Sr2Sc2InGa (Imma)

Sr2Sc2InGa was built from SrScIn (P4/nmm) by replacing 50% of the In by Ga in an ordered pattern.

The geometry is from r2SCAN (500 eV cutoff) under symmetry constraints. Values from the hybrid HSE06, PBEsol and the machine-learned potential PET-MAD-S 1.6 follow a separate relaxation.

Computing times, on virtual CPUs of a shared AMD EPYC server
Method | k-points | One run
r2SCAN | 5×5×5 | 86 s on 1 CPU
PBEsol | 5×5×5 | 64 s on 1 CPU
r2SCAN (second run) | 5×5×5 | 71 s on 1 CPU
HSE06 | 5×5×5 | 66 s on 8 CPUs
HSEsol | 5×5×5 | 60 s on 8 CPUs
PET-MAD-S 1.6 | n/a | under 1 s on 1 CPU
One run is the wall time to compute the 12-atom cell from scratch, at fixed geometry with those k-points, plus any analysis of its bands, orbitals and charges, which differs between methods.

The density of states is a broadened average over interpolated bands, and can be 20% or more from the value at the Fermi level itself. A review of the runs doubts the band gap from r2SCAN (second run), as a threshold in the analysis may have set a very small gap to zero, or decided whether a gap counts as direct.

The crystal is orthorhombic (Imma). Its primitive cell in extended XYZ format, in Å:
12
Lattice="-4.9526 4.9526 0 -4.971 -4.971 0 4.9618 0.0092 7.4581" pbc="T T T"
Sc -4.928 -4.928 0
Sc -5.005 -0.052 0
Sc -2.528 -2.528 0
Sc -7.404 -2.452 0
Sr -7.443 -0.014 2.616
Sr -2.481 -0.005 2.671
Sr 0.005 2.481 4.787
Sr -0.005 -2.481 4.842
In 2.481 0.005 5.919
In -4.957 2.472 1.539
Ga -2.481 -0.005 6.043
Ga -4.966 -2.49 1.415

Band gap (eV): r2SCAN gives 0.03, HSE06 gives 0.15, PBEsol gives 0.00
Formation energy (eV/atom): r2SCAN gives −0.457, HSE06 gives −0.422, PBEsol gives −0.361, PET-MAD-S 1.6 gives −0.479
Volume per atom (Å³): r2SCAN gives 30.60, HSE06 gives 30.86, PBEsol gives 29.47, PET-MAD-S 1.6 gives 30.28
Bulk modulus (GPa): PBEsol gives 37, PET-MAD-S 1.6 gives 42
Density of states within 0.4 eV of E_F (states/eV per atom): PBEsol gives 0.74
Shear modulus (GPa): PBEsol gives 19, PET-MAD-S 1.6 gives 22

At 0 K, r2SCAN finds no imaginary vibration at the zone centre. Its r2SCAN energy of mixing from SrScIn and SrScGa in the P4/nmm structure is +6 meV/atom.